Relaxed structures: In8TeS3Se4

One point defect at a time was put into In8TeS3Se4: Se vacancy (site 3 of 4); S-on-Se antisite (site 4 of 4); In vacancy (site 8 of 8). The perfect cell has 32 atoms. Its lattice was held, and the atoms relaxed.

In8TeS3Se4 (Pm), relaxed in r2SCAN+D3(BJ):
{"group": "Pm", "cell": {"a": 6.908, "b": 4.007, "c": 16.985, "beta": 90.82}, "sites": [["In", "1a", 0.1608, 0, 0.6718], ["In", "1a", 0.1652, 0, 0.8363], ["In", "1a", 0.8417, 0, 0.1664], ["In", "1a", 0.8453, 0, 0.3305], ["In", "1b", 0.3393, 0.5, 0.1669], ["In", "1b", 0.3475, 0.5, 0.3311], ["In", "1b", 0.6451, 0.5, 0.6731], ["In", "1b", 0.6553, 0.5, 0.8367], ["S", "1b", 0.3173, 0.5, 0.6066], ["S", "1b", 0.3279, 0.5, 0.9025], ["S", "1b", 0.6821, 0.5, 0.3945], ["Se", "1a", 0.1725, 0, 0.0911], ["Se", "1a", 0.1835, 0, 0.407], ["Se", "1a", 0.8298, 0, 0.9104], ["Se", "1b", 0.6712, 0.5, 0.0923], ["Te", "1a", 0.8154, 0, 0.5829]]}

In8TeS3Se4 (Pm), relaxed in rVV10:
{"group": "Pm", "cell": {"a": 7.047, "b": 4.09, "c": 16.907, "beta": 90.97}, "sites": [["In", "1a", 0.3389, 0, 0.1656], ["In", "1a", 0.3482, 0, 0.3336], ["In", "1a", 0.6438, 0, 0.6711], ["In", "1a", 0.6552, 0, 0.8383], ["In", "1b", 0.1601, 0.5, 0.6696], ["In", "1b", 0.1661, 0.5, 0.8378], ["In", "1b", 0.8415, 0.5, 0.1646], ["In", "1b", 0.8466, 0.5, 0.3323], ["S", "1a", 0.3161, 0, 0.603], ["S", "1a", 0.3287, 0, 0.9056], ["S", "1a", 0.6836, 0, 0.3976], ["Se", "1a", 0.67, 0, 0.0888], ["Se", "1b", 0.1722, 0.5, 0.0876], ["Se", "1b", 0.1848, 0.5, 0.4116], ["Se", "1b", 0.8306, 0.5, 0.9137], ["Te", "1b", 0.8137, 0.5, 0.5793]]}

In8TeS3Se4 (Pm), relaxed in r2SCAN+rVV10:
{"group": "Pm", "cell": {"a": 6.9, "b": 4.004, "c": 16.965, "beta": 90.83}, "sites": [["In", "1a", 0.161, 0, 0.6716], ["In", "1a", 0.1654, 0, 0.8364], ["In", "1a", 0.8417, 0, 0.1663], ["In", "1a", 0.8453, 0, 0.3305], ["In", "1b", 0.3391, 0.5, 0.1667], ["In", "1b", 0.3472, 0.5, 0.3312], ["In", "1b", 0.6452, 0.5, 0.6731], ["In", "1b", 0.6555, 0.5, 0.8369], ["S", "1b", 0.3175, 0.5, 0.606], ["S", "1b", 0.328, 0.5, 0.9031], ["S", "1b", 0.682, 0.5, 0.3949], ["Se", "1a", 0.1724, 0, 0.0905], ["Se", "1a", 0.1834, 0, 0.4076], ["Se", "1a", 0.83, 0, 0.9109], ["Se", "1b", 0.6711, 0.5, 0.0919], ["Te", "1a", 0.8154, 0, 0.5825]]}

A neutral Se vacancy (site 3 of 4) in In8TeS3Se4 (Pm), 32-atom cell, relaxed in r2SCAN+D3(BJ):
31
Lattice="-6.9076 4.0075 0.05 6.9076 4.0075 -0.05 0.1208 -4.0075 -16.9843" pbc="T T T"
Se -5.69 0 -15.376
Se 1.209 0 -15.446
S -2.23 -2.009 -15.277
S -2.23 2.009 -15.277
In 2.409 -1.995 -14.191
In -1.116 0 -14.174
In 5.795 0 -14.204
In 2.408 1.995 -14.191
In -1.123 0 -11.381
In -4.465 2.011 -11.357
In 2.443 1.997 -11.407
In -1.119 4.007 -11.355
S 4.701 2.009 -10.293
S -2.206 1.998 -10.243
Te 1.235 0 -9.86
Te 1.261 4.007 -9.875
S 2.314 2.03 -6.761
Se -1.24 4.007 -6.844
S -4.594 1.978 -6.711
In -2.194 1.612 -5.781
In 4.714 2.395 -5.831
In 1.098 4.007 -5.656
In 1.641 0 -5.454
In -2.283 1.992 -2.951
In 4.625 2.016 -3.001
In 1.148 4.007 -2.869
In -5.743 4.007 -2.632
Se 2.363 2.046 -1.587
Se -1.172 4.007 -1.634
Se 5.743 4.007 -1.611
Se 2.363 5.969 -1.587

A neutral Se vacancy (site 3 of 4) in In8TeS3Se4 (Pm), 32-atom cell, relaxed in rVV10:
31
Lattice="-7.0468 4.0898 0.059 7.0468 4.0898 -0.059 0.1459 -4.0898 -16.9063" pbc="T T T"
Se -5.783 0 -15.351
Se 1.249 0 -15.441
S -2.257 -2.051 -15.259
S -2.257 2.051 -15.259
In 2.481 -2.032 -14.156
In 5.929 0 -14.173
In 2.481 2.032 -14.156
In -1.122 0 -14.135
In -1.123 0 -11.29
In 2.519 2.032 -11.322
In -4.527 2.058 -11.263
In -1.117 4.09 -11.262
S 4.821 2.05 -10.187
S -2.226 2.04 -10.128
Te 1.32 4.09 -9.774
Te 1.282 0 -9.744
Se -1.244 4.09 -6.922
S 2.359 2.064 -6.775
S -4.687 2.026 -6.716
In 4.833 2.428 -5.888
In -2.214 1.662 -5.829
In 1.127 4.09 -5.668
In 1.605 0 -5.452
In 4.729 2.055 -2.988
In -2.317 2.035 -2.929
In 1.16 4.09 -2.833
In -5.878 4.09 -2.547
Se -1.196 4.09 -1.559
Se 2.419 2.091 -1.536
Se 5.838 4.09 -1.536
Se 2.419 6.088 -1.536

A neutral Se vacancy (site 3 of 4) in In8TeS3Se4 (Pm), 32-atom cell, relaxed in r2SCAN+rVV10:
31
Lattice="-6.9003 4.0038 0.0503 6.9003 4.0038 -0.0503 0.1217 -4.0038 -16.9643" pbc="T T T"
Se -5.685 0 -15.365
Se 1.206 0 -15.436
S -2.229 -2.007 -15.267
S -2.229 2.007 -15.267
In 2.405 -1.993 -14.175
In -1.116 0 -14.158
In 5.788 0 -14.188
In 2.405 1.993 -14.175
In -1.124 0 -11.365
In 2.438 1.995 -11.392
In -4.463 2.009 -11.342
In -1.119 4.004 -11.338
S 4.694 2.007 -10.271
S -2.206 1.996 -10.221
Te 1.259 4.004 -9.855
Te 1.231 0 -9.84
S 2.317 2.028 -6.762
Se -1.233 4.004 -6.847
S -4.584 1.976 -6.712
In -2.185 1.614 -5.776
In 4.715 2.39 -5.827
In 1.104 4.004 -5.651
In 1.642 0 -5.452
In 4.619 2.012 -2.997
In -2.281 1.992 -2.947
In 1.149 4.004 -2.864
In -5.737 4.004 -2.63
Se 2.361 2.044 -1.578
Se -1.169 4.004 -1.624
Se 5.736 4.004 -1.606
Se 2.361 5.964 -1.578

A neutral S-on-Se antisite (site 4 of 4) in In8TeS3Se4 (Pm), 32-atom cell, relaxed in r2SCAN+D3(BJ):
32
Lattice="-6.9076 4.0075 0.05 6.9076 4.0075 -0.05 0.1208 -4.0075 -16.9843" pbc="T T T"
Se 1.277 0 -15.471
Se -5.636 0 -15.435
S -2.166 -2.004 -15.321
S -2.166 2.004 -15.321
In 5.857 0 -14.255
In -1.051 0 -14.201
In -4.436 1.999 -14.187
In 2.472 2.008 -14.237
In 2.523 2.007 -11.458
In -1.04 0 -11.407
In -4.385 2 -11.408
In -1.04 4.007 -11.409
S -2.129 2.004 -10.292
S 4.779 2.004 -10.342
Te 1.337 0 -9.919
Te 1.334 4.007 -9.913
Se -1.21 0 -6.892
Se -1.214 4.007 -6.882
S 2.255 2.002 -6.699
S -4.652 2.006 -6.649
In 1.115 0 -5.606
In -2.35 1.999 -5.583
In 4.558 2.008 -5.633
In 1.118 4.007 -5.613
In 1.105 0 -2.814
In -2.303 1.981 -2.791
In 4.605 2.026 -2.841
In 1.125 4.007 -2.825
S 5.742 4.007 -1.733
Se 2.292 2.006 -1.567
Se 2.292 6.009 -1.567
Se -1.169 4.007 -1.527

A neutral S-on-Se antisite (site 4 of 4) in In8TeS3Se4 (Pm), 32-atom cell, relaxed in rVV10:
32
Lattice="-7.0468 4.0898 0.059 7.0468 4.0898 -0.059 0.1459 -4.0898 -16.9063" pbc="T T T"
Se 1.317 0 -15.454
Se -5.736 0 -15.414
S -2.196 -2.043 -15.302
S -2.196 2.043 -15.302
In -1.061 0 -14.16
In 5.985 0 -14.23
In 2.541 2.051 -14.199
In -4.506 2.039 -14.14
In 2.6 2.049 -11.371
In -1.039 0 -11.316
In -4.447 2.041 -11.312
In -1.039 4.09 -11.323
S -2.147 2.046 -10.181
S 4.9 2.044 -10.24
Te 1.391 0 -9.811
Te 1.384 4.09 -9.805
Se -1.233 0 -6.936
Se -1.238 4.09 -6.926
S -4.747 2.047 -6.665
S 2.299 2.043 -6.724
In 4.653 2.05 -5.655
In 1.136 0 -5.611
In -2.394 2.04 -5.597
In 1.139 4.09 -5.618
In 1.131 0 -2.771
In -2.341 2.02 -2.752
In 4.706 2.069 -2.811
In 1.151 4.09 -2.783
S 5.863 4.09 -1.682
Se 2.348 2.048 -1.504
Se -1.188 4.09 -1.458
Se 2.348 6.132 -1.504

A neutral S-on-Se antisite (site 4 of 4) in In8TeS3Se4 (Pm), 32-atom cell, relaxed in r2SCAN+rVV10:
32
Lattice="-6.9003 4.0038 0.0503 6.9003 4.0038 -0.0503 0.1217 -4.0038 -16.9643" pbc="T T T"
Se 1.275 0 -15.461
Se -5.631 0 -15.424
S -2.163 -2.002 -15.312
S -2.163 2.002 -15.312
In -1.05 0 -14.186
In 5.85 0 -14.24
In -4.431 1.997 -14.172
In 2.469 2.007 -14.222
In -1.038 0 -11.392
In -4.379 1.999 -11.393
In 2.521 2.005 -11.443
In -1.038 4.004 -11.393
S -2.126 2.002 -10.271
S 4.775 2.002 -10.322
Te 1.338 0 -9.9
Te 1.334 4.004 -9.894
Se -1.208 0 -6.892
Se -1.213 4.004 -6.882
S 2.253 2 -6.699
S -4.647 2.004 -6.649
In 1.113 0 -5.601
In -2.346 1.997 -5.578
In 4.554 2.007 -5.628
In 1.117 4.004 -5.608
In 1.105 0 -2.809
In -2.299 1.98 -2.786
In 4.601 2.024 -2.836
In 1.124 4.004 -2.821
S 5.736 4.004 -1.721
Se 2.29 2.004 -1.557
Se 2.29 6.003 -1.557
Se -1.167 4.004 -1.516

A neutral In vacancy (site 8 of 8) in In8TeS3Se4 (Pm), 32-atom cell, relaxed in r2SCAN+D3(BJ):
31
Lattice="-6.9076 4.0075 0.05 6.9076 4.0075 -0.05 0.1208 -4.0075 -16.9843" pbc="T T T"
S -2.434 -2.024 -15.359
Se -5.749 0 -15.439
S -2.434 2.024 -15.359
In 5.602 0 -14.554
Se 0.526 0 -14.272
In 2.356 -2.023 -14.218
In 2.356 2.023 -14.218
In -0.255 0 -11.726
In -0.667 4.007 -11.739
In 2.921 2.152 -11.497
In -3.987 1.856 -11.447
S -1.597 1.855 -10.684
S 5.311 2.153 -10.734
Te 1.951 0 -9.967
Te 1.533 4.007 -9.921
Se -1.324 0 -6.867
Se -1.328 4.007 -6.872
S 2.139 2.007 -6.663
S -4.768 2 -6.613
In 0.999 0 -5.578
In 4.448 2.004 -5.599
In 0.993 4.007 -5.579
In -2.459 2.004 -5.549
In 0.997 0 -2.785
In 4.473 1.994 -2.795
In 0.985 4.007 -2.789
In -2.435 2.014 -2.745
Se 2.16 2.008 -1.533
Se -1.289 4.007 -1.456
Se 5.614 4.007 -1.539
Se 2.16 6.007 -1.533

A neutral In vacancy (site 8 of 8) in In8TeS3Se4 (Pm), 32-atom cell, relaxed in rVV10:
31
Lattice="-7.0468 4.0898 0.059 7.0468 4.0898 -0.059 0.1459 -4.0898 -16.9063" pbc="T T T"
Se -5.835 0 -15.404
S -2.45 -2.054 -15.319
S -2.45 2.054 -15.319
In 5.735 0 -14.53
In 2.428 -2.052 -14.168
Se 0.527 0 -14.237
In 2.428 2.052 -14.168
In -0.658 4.09 -11.657
In -0.256 0 -11.616
In 3.016 2.19 -11.397
In -4.031 1.9 -11.338
S 5.446 2.189 -10.603
S -1.601 1.9 -10.544
Te 2.013 0 -9.844
Te 1.594 4.09 -9.809
Se -1.355 0 -6.939
Se -1.352 4.09 -6.939
S 2.174 2.054 -6.7
S -4.873 2.036 -6.641
In 1.011 0 -5.607
In -2.508 2.045 -5.585
In 4.539 2.044 -5.644
In 1.006 4.09 -5.588
In 1.017 0 -2.765
In 4.566 2.031 -2.784
In -2.481 2.059 -2.725
In 1.001 4.09 -2.744
Se 2.211 2.044 -1.482
Se 5.726 4.09 -1.503
Se 2.211 6.136 -1.482
Se -1.322 4.09 -1.386

A neutral In vacancy (site 8 of 8) in In8TeS3Se4 (Pm), 32-atom cell, relaxed in r2SCAN+rVV10:
31
Lattice="-6.9003 4.0038 0.0503 6.9003 4.0038 -0.0503 0.1217 -4.0038 -16.9643" pbc="T T T"
Se -5.735 0 -15.431
S -2.42 -2.018 -15.344
S -2.42 2.018 -15.344
In 5.606 0 -14.536
Se 0.528 0 -14.265
In 2.36 -2.023 -14.203
In 2.36 2.023 -14.203
In -0.25 0 -11.719
In -0.657 4.004 -11.723
In 2.923 2.15 -11.483
In -3.977 1.854 -11.433
S -1.588 1.853 -10.665
S 5.312 2.151 -10.715
Te 1.953 0 -9.953
Te 1.539 4.004 -9.901
Se -1.328 0 -6.867
Se -1.333 4.004 -6.873
S 2.131 2.005 -6.662
S -4.769 1.999 -6.612
In 0.991 0 -5.572
In 4.438 2.002 -5.593
In 0.985 4.004 -5.575
In -2.462 2.002 -5.543
In 0.99 0 -2.779
In 4.463 1.992 -2.789
In 0.978 4.004 -2.785
In -2.437 2.012 -2.739
Se 2.152 2.007 -1.524
Se 5.602 4.004 -1.528
Se 2.152 6.001 -1.524
Se -1.293 4.004 -1.446
